Relaxed structures: CoFe

The crystal structure of CoFe was changed from P2/c to CsCl type, Cmmm or CuPt type. The composition was held, and the atoms and the lattice relaxed within each structure's symmetry.

CoFe (P2/c), spin-polarized, relaxed in LDA (VASP):
{"group": "P2/c", "cell": {"a": 2.385, "b": 7.78, "c": 4.763, "beta": 109.33}, "sites": [["Co", "2c", 0, 0.5, 0], ["Co", "2f", 0.5, 0.2502, 0.25], ["Fe", "2a", 0, 0, 0], ["Fe", "2f", 0.5, 0.2517, 0.75]]}

CoFe (Cmmm), spin-polarized, relaxed in LDA (VASP):
{"group": "Cmmm", "cell": {"a": 2.737, "b": 3.923, "c": 3.896}, "sites": [["Co", "2a", 0, 0, 0], ["Fe", "2c", 0, 0.5, 0.5]]}

CoFe (R-3m), spin-polarized, relaxed in LDA (VASP) (doubtful):
{"group": "R-3m", "cell": {"a": 2.382, "c": 11.713}, "sites": [["Co", "3b", 0, 0, 0.5], ["Fe", "3a", 0, 0, 0]]}
